Computed properties of Ba5O4 (I4/m)

The starting structure is a calculated one from the Alexandria database (agm005536915).

Our DFT code relaxed the cell in r2SCAN, with our DFT code's soft PAW datasets, plane waves to 500 eV, Gaussian smearing of 0.1 eV. A copy was also relaxed with PBEsol (our DFT code) and the machine-learned potential MACE-MPA-0.

Computing times, on virtual CPUs of a shared AMD EPYC server
Method | k-points | One run
r2SCAN (our DFT code) | 7×7×7 | 69 s on 1 CPU
r2SCAN (VASP) | 7×7×7 | not given
PBEsol (our DFT code) | 7×7×7 | 42 s on 1 CPU
r2SCAN+D3(BJ) (our DFT code) | 7×7×7 | 40 s on 1 CPU
OFR2 (VASP) | 7×7×7 | not given
HLE17 (VASP) | 7×7×7 | not given
HSE06 (our DFT code) | 7×7×7 | 1.7 min on 8 CPUs
MACE-MPA-0 | n/a | under 1 s on 1 CPU
One run is the wall time to compute the 9-atom cell from scratch, at fixed geometry with those k-points, plus any analysis of its bands, orbitals and charges, which differs between methods.

The density of states is a broadened average over interpolated bands, and can be 20% or more from the value at the Fermi level itself.

The crystal is tetragonal (I4/m). Its primitive cell in JSON:
{"lattice_angstrom": [[-4.431, 4.431, 2.786], [4.431, -4.431, 2.786], [4.431, 4.431, -2.786]], "species": ["O", "O", "O", "O", "Ba", "Ba", "Ba", "Ba", "Ba"], "fractional": [[0.0999, 0.7012, 0.8011], [0.9001, 0.2988, 0.1989], [0.2988, 0.0999, 0.3987], [0.7012, 0.9001, 0.6013], [0.0, 0.0, 0.0], [0.186, 0.3886, 0.5747], [0.814, 0.6114, 0.4253], [0.6114, 0.186, 0.7974], [0.3886, 0.814, 0.2026]]}

Property | Method and value
Formation energy (eV/atom) | r2SCAN gives −2.390, PBEsol gives −2.263, MACE-MPA-0 gives −2.256
Volume per atom (Å³) | r2SCAN gives 24.31, PBEsol gives 23.41, MACE-MPA-0 gives 25.88
Bulk modulus (GPa) | PBEsol gives 50, MACE-MPA-0 gives 35
Density of states at E_F (states/eV per atom) | r2SCAN gives 0.33, PBEsol gives 0.34

It has no band gap in r2SCAN, and the states at the Fermi level are mainly Ba d. It has none in HSE06 either.

At 0 K, PBEsol finds no imaginary vibration at the zone centre, though MACE-MPA-0 finds it unstable, with imaginary vibration at the zone centre (down to 51i cm⁻¹).